Relaxed structures: Pd3Au

Biaxial strain was applied to Pd3Au in the (110) plane. Positive strain is tensile. The atoms and the rest of the lattice relaxed, so that the only stress is the imposed one.

Pd3Au (Pm-3m), -2% biaxial strain in the (110) plane, relaxed in PBE (VASP):
{"group": "Cmmm", "cell": {"a": 5.537, "b": 5.79, "c": 3.915}, "sites": [["Au", "2a", 0, 0, 0], ["Pd", "2b", 0, 0.5, 0], ["Pd", "4f", 0.25, 0.25, 0.5]]}

Pd3Au (Pm-3m), -2% biaxial strain in the (110) plane, relaxed in r2SCAN (VASP):
{"group": "Cmmm", "cell": {"a": 5.498, "b": 5.755, "c": 3.888}, "sites": [["Au", "2a", 0, 0, 0], ["Pd", "2b", 0, 0.5, 0], ["Pd", "4f", 0.25, 0.25, 0.5]]}

Pd3Au (Pm-3m), -2% biaxial strain in the (110) plane, relaxed in PBEsol (SIESTA):
{"group": "Cmmm", "cell": {"a": 5.448, "b": 5.689, "c": 3.852}, "sites": [["Au", "2a", 0, 0, 0], ["Pd", "2b", 0, 0.5, 0], ["Pd", "4f", 0.25, 0.25, 0.5]]}

Pd3Au (Pm-3m), -1% biaxial strain in the (110) plane, relaxed in PBE (VASP):
{"group": "Cmmm", "cell": {"a": 5.593, "b": 5.713, "c": 3.955}, "sites": [["Au", "2a", 0, 0, 0], ["Pd", "2b", 0, 0.5, 0], ["Pd", "4f", 0.25, 0.25, 0.5]]}

Pd3Au (Pm-3m), -1% biaxial strain in the (110) plane, relaxed in r2SCAN (VASP):
{"group": "Cmmm", "cell": {"a": 5.554, "b": 5.676, "c": 3.927}, "sites": [["Au", "2a", 0, 0, 0], ["Pd", "2b", 0, 0.5, 0], ["Pd", "4f", 0.25, 0.25, 0.5]]}

Pd3Au (Pm-3m), -1% biaxial strain in the (110) plane, relaxed in PBEsol (SIESTA):
{"group": "Cmmm", "cell": {"a": 5.504, "b": 5.618, "c": 3.892}, "sites": [["Au", "2a", 0, 0, 0], ["Pd", "2b", 0, 0.5, 0], ["Pd", "4f", 0.25, 0.25, 0.5]]}

Pd3Au (Pm-3m), +1% biaxial strain in the (110) plane, relaxed in PBE (VASP):
{"group": "Cmmm", "cell": {"a": 5.595, "b": 5.706, "c": 4.035}, "sites": [["Au", "2a", 0, 0, 0], ["Pd", "2b", 0, 0.5, 0], ["Pd", "4f", 0.25, 0.25, 0.5]]}

Pd3Au (Pm-3m), +1% biaxial strain in the (110) plane, relaxed in r2SCAN (VASP):
{"group": "Cmmm", "cell": {"a": 5.554, "b": 5.666, "c": 4.007}, "sites": [["Au", "2a", 0, 0, 0], ["Pd", "2b", 0, 0.5, 0], ["Pd", "4f", 0.25, 0.25, 0.5]]}

Pd3Au (Pm-3m), +1% biaxial strain in the (110) plane, relaxed in PBEsol (SIESTA):
{"group": "Cmmm", "cell": {"a": 5.507, "b": 5.615, "c": 3.97}, "sites": [["Au", "2a", 0, 0, 0], ["Pd", "2b", 0, 0.5, 0], ["Pd", "4f", 0.25, 0.25, 0.5]]}

Pd3Au (Pm-3m), +2% biaxial strain in the (110) plane, relaxed in PBE (VASP):
{"group": "Cmmm", "cell": {"a": 5.549, "b": 5.763, "c": 4.075}, "sites": [["Au", "2a", 0, 0, 0], ["Pd", "2b", 0, 0.5, 0], ["Pd", "4f", 0.25, 0.25, 0.5]]}

Pd3Au (Pm-3m), +2% biaxial strain in the (110) plane, relaxed in r2SCAN (VASP):
{"group": "Cmmm", "cell": {"a": 5.506, "b": 5.722, "c": 4.046}, "sites": [["Au", "2a", 0, 0, 0], ["Pd", "2b", 0, 0.5, 0], ["Pd", "4f", 0.25, 0.25, 0.5]]}

Pd3Au (Pm-3m), +2% biaxial strain in the (110) plane, relaxed in PBEsol (SIESTA):
{"group": "Cmmm", "cell": {"a": 5.46, "b": 5.67, "c": 4.01}, "sites": [["Au", "2a", 0, 0, 0], ["Pd", "2b", 0, 0.5, 0], ["Pd", "4f", 0.25, 0.25, 0.5]]}

Pd3Au (Pm-3m), +2% biaxial strain in the (110) plane, other dimensions held, relaxed in PBE (VASP):
{"group": "Cmmm", "cell": {"a": 5.65, "b": 5.763, "c": 4.075}, "sites": [["Au", "2a", 0, 0, 0], ["Pd", "2b", 0, 0.5, 0], ["Pd", "4f", 0.25, 0.25, 0.5]]}

Pd3Au (Pm-3m), +2% biaxial strain in the (110) plane, other dimensions held, relaxed in r2SCAN (VASP):
{"group": "Cmmm", "cell": {"a": 5.61, "b": 5.722, "c": 4.046}, "sites": [["Au", "2a", 0, 0, 0], ["Pd", "2b", 0, 0.5, 0], ["Pd", "4f", 0.25, 0.25, 0.5]]}

Pd3Au (Pm-3m), +2% biaxial strain in the (110) plane, other dimensions held, relaxed in PBEsol (SIESTA):
{"group": "Cmmm", "cell": {"a": 5.559, "b": 5.67, "c": 4.01}, "sites": [["Au", "2a", 0, 0, 0], ["Pd", "2b", 0, 0.5, 0], ["Pd", "4f", 0.25, 0.25, 0.5]]}
